Relaxed structures: KCr5S8

One point defect at a time was put into KCr5S8: S vacancy (site 1 of 4); S vacancy (site 2 of 4); K interstitial. The perfect cell has 28 atoms. Its lattice was held, and the atoms relaxed.

KCr5S8 (C2/m), spin-polarized, not the ground state, relaxed in r2SCAN:
{"group": "C2/m", "cell": {"a": 17.997, "b": 3.494, "c": 8.718, "beta": 105.62}, "sites": [["Cr", "2d", 0, 0.5, 0.5], ["Cr", "4i", 0.158, 0, 0.4711], ["Cr", "4i", 0.2044, 0, 0.8349], ["K", "2a", 0, 0, 0], ["S", "4i", 0.0773, 0, 0.6468], ["S", "4i", 0.0837, 0.5, 0.3247], ["S", "4i", 0.1709, 0.5, 0.9861], ["S", "4i", 0.2376, 0.5, 0.6552]]}

KCr5S8 (C2/m), spin-polarized, not the ground state, relaxed in PBEsol:
{"group": "C2/m", "cell": {"a": 17.727, "b": 3.446, "c": 8.522, "beta": 105.34}, "sites": [["Cr", "2d", 0, 0.5, 0.5], ["Cr", "4i", 0.1581, 0, 0.4714], ["Cr", "4i", 0.2036, 0, 0.8343], ["K", "2a", 0, 0, 0], ["S", "4i", 0.0767, 0, 0.6495], ["S", "4i", 0.0844, 0.5, 0.3244], ["S", "4i", 0.171, 0.5, 0.9881], ["S", "4i", 0.2377, 0.5, 0.6558]]}

A neutral S vacancy (site 1 of 4) in KCr5S8 (C2/m), 28-atom cell, spin-polarized, not the ground state, relaxed in r2SCAN:
27
Lattice="0 6.988 0 2.2987 0 -8.41 -8.9982 -1.747 0.0523" pbc="T T T"
K 2.085 0.013 -8.312
S -0.821 1.754 -8.281
S -0.75 5.243 -8.216
Cr -1.763 0.008 -7.002
Cr -1.786 3.5 -7.008
S -5.963 -0.018 -5.603
S -5.962 3.504 -5.612
S -2.786 1.747 -5.471
S 0.085 3.482 -5.471
S -2.745 5.243 -5.494
S 0.099 0.003 -5.426
Cr -4.963 1.744 -4.402
Cr -4.908 5.236 -4.424
Cr 1.116 5.217 -4.266
Cr 1.122 1.758 -4.239
Cr -1.766 -0.003 -3.943
Cr -1.742 3.494 -3.948
S -3.958 -0.034 -2.865
S -6.818 1.748 -2.912
S -3.948 3.524 -2.866
S -0.74 1.725 -2.71
S -0.723 5.261 -2.718
Cr -4.953 1.75 -1.369
Cr -4.799 5.235 -1.313
S -5.927 3.534 -0.154
S -5.894 -0.032 -0.122
K -8.774 1.75 -0.009

A neutral S vacancy (site 1 of 4) in KCr5S8 (C2/m), 28-atom cell, spin-polarized, not the ground state, relaxed in PBEsol:
27
Lattice="0 6.8923 0 2.2358 0 -8.224 -8.8634 -1.7231 0.0207" pbc="T T T"
K 2.185 0.004 -8.212
S -0.839 1.723 -8.115
S -0.82 5.167 -8.078
Cr -1.772 0.003 -6.849
Cr -1.767 3.442 -6.843
S -5.857 -0.012 -5.512
S -5.857 3.458 -5.516
S -2.761 1.727 -5.368
S -2.757 5.164 -5.368
S 0.093 0.003 -5.338
S 0.093 3.443 -5.318
Cr -4.893 1.724 -4.316
Cr -4.878 5.167 -4.336
Cr 1.13 5.199 -4.155
Cr -7.734 -0.029 -4.129
Cr -1.759 -0.004 -3.875
Cr -1.74 3.451 -3.859
S -6.735 1.725 -2.867
S -3.91 -0.036 -2.816
S -3.903 3.481 -2.812
S -0.738 1.7 -2.668
S -0.726 5.193 -2.665
Cr -4.899 1.725 -1.366
Cr -4.795 5.168 -1.347
S -5.826 -0.024 -0.126
S -5.822 3.471 -0.124
K -8.782 1.721 -0.005

A neutral S vacancy (site 2 of 4) in KCr5S8 (C2/m), 28-atom cell, spin-polarized, not the ground state, relaxed in r2SCAN:
27
Lattice="0 6.988 0 2.2987 0 -8.41 -8.9982 -1.747 0.0523" pbc="T T T"
K 2.253 6.976 -8.39
S -0.791 1.747 -8.318
S -0.839 5.241 -8.212
Cr -1.734 0.055 -7.01
Cr -1.731 3.44 -7.009
S -5.921 -0.012 -5.647
S -5.916 3.506 -5.645
S -2.767 1.747 -5.482
S 0.057 -0.007 -5.425
S 0.061 3.501 -5.423
Cr -4.942 1.747 -4.421
Cr -4.93 5.241 -4.384
Cr 1.149 1.741 -4.211
Cr 1.144 5.246 -4.213
Cr -1.767 0.048 -3.926
Cr -1.763 3.445 -3.926
S -3.926 -0.024 -2.904
S -6.796 1.75 -2.936
S -3.924 3.519 -2.903
S -6.78 5.238 -2.941
S -0.794 5.243 -2.769
S -0.735 1.744 -2.7
Cr -4.953 1.748 -1.363
Cr -4.941 5.241 -1.331
S -5.889 0 -0.064
S -5.888 3.495 -0.061
K -8.959 1.756 0.048

A neutral S vacancy (site 2 of 4) in KCr5S8 (C2/m), 28-atom cell, spin-polarized, not the ground state, relaxed in PBEsol:
27
Lattice="0 6.8923 0 2.2358 0 -8.224 -8.8634 -1.7231 0.0207" pbc="T T T"
K -6.602 1.739 -8.202
S -0.783 1.723 -8.207
K 2.231 6.874 -8.22
S -0.869 5.17 -8.006
Cr -1.7 0.12 -6.877
Cr -1.695 3.326 -6.876
S -5.846 -0.013 -5.549
S -5.84 3.461 -5.549
S -2.737 1.723 -5.383
S 0.049 0.003 -5.328
S 0.056 3.442 -5.326
Cr -4.887 1.724 -4.343
Cr -4.887 5.169 -4.292
Cr -7.738 -0.009 -4.087
Cr 1.103 5.178 -4.121
Cr -1.753 0.089 -3.855
Cr -1.75 3.358 -3.858
S -3.879 -0.024 -2.855
S -6.727 1.732 -2.875
S -3.876 3.471 -2.855
S -6.716 5.16 -2.866
S -0.838 5.169 -2.741
S -0.746 1.722 -2.625
Cr -4.898 1.726 -1.371
Cr -4.88 5.167 -1.305
S -5.797 0.01 -0.06
S -5.796 3.437 -0.056

A neutral K interstitial in KCr5S8 (C2/m), 28-atom cell, spin-polarized, not the ground state, relaxed in r2SCAN:
29
Lattice="0 6.988 0 2.2987 0 -8.41 -8.9982 -1.747 0.0523" pbc="T T T"
S -0.908 1.83 -8.265
S -0.954 5.164 -8.255
K -5.519 5.263 -7.79
Cr -1.847 0.014 -7.032
Cr -1.902 3.48 -6.994
S -6.007 0.042 -5.605
S 0.075 -0.001 -5.552
S -6.002 3.459 -5.613
S -2.889 5.254 -5.556
S -2.864 1.732 -5.533
S 0.036 3.494 -5.526
Cr -4.997 1.75 -4.401
Cr -5.027 5.242 -4.39
Cr 1.082 5.234 -4.254
Cr 1.078 1.755 -4.25
Cr -1.812 -0.001 -4.063
Cr -1.841 3.491 -4.052
S -3.949 -0.013 -2.897
S -6.874 1.747 -2.926
S -3.974 3.508 -2.919
S -6.914 5.242 -2.899
S -0.837 1.783 -2.839
S -0.832 5.199 -2.847
Cr -4.935 1.761 -1.457
Cr -4.99 5.227 -1.419
K -1.319 -0.022 -0.663
S -5.884 0.077 -0.196
S -5.93 3.411 -0.187
K -0.069 3.494 -0.047

A neutral K interstitial in KCr5S8 (C2/m), 28-atom cell, spin-polarized, not the ground state, relaxed in PBEsol:
{"group": "P-1", "cell": {"a": 6.892, "b": 8.522, "c": 9.029, "alpha": 105.05, "beta": 101.0, "gamma": 90.0}, "sites": [["Cr", "2i", 0.0791, 0.4808, 0.318], ["Cr", "2i", 0.1042, 0.8311, 0.4092], ["Cr", "2i", 0.2513, 0.4995, 0.0001], ["Cr", "2i", 0.3983, 0.1744, 0.5857], ["Cr", "2i", 0.42, 0.5187, 0.6788], ["K", "1d", 0.5, 0, 0], ["K", "2i", 0.0367, 0.0744, 0.1586], ["S", "2i", 0.0376, 0.6559, 0.1504], ["S", "2i", 0.1267, 0.3412, 0.5175], ["S", "2i", 0.1741, 0.0207, 0.6495], ["S", "2i", 0.2136, 0.6641, 0.8268], ["S", "2i", 0.2994, 0.335, 0.1736], ["S", "2i", 0.3489, 0.9802, 0.3456], ["S", "2i", 0.3671, 0.6564, 0.4797], ["S", "2i", 0.4618, 0.3457, 0.8471]]}
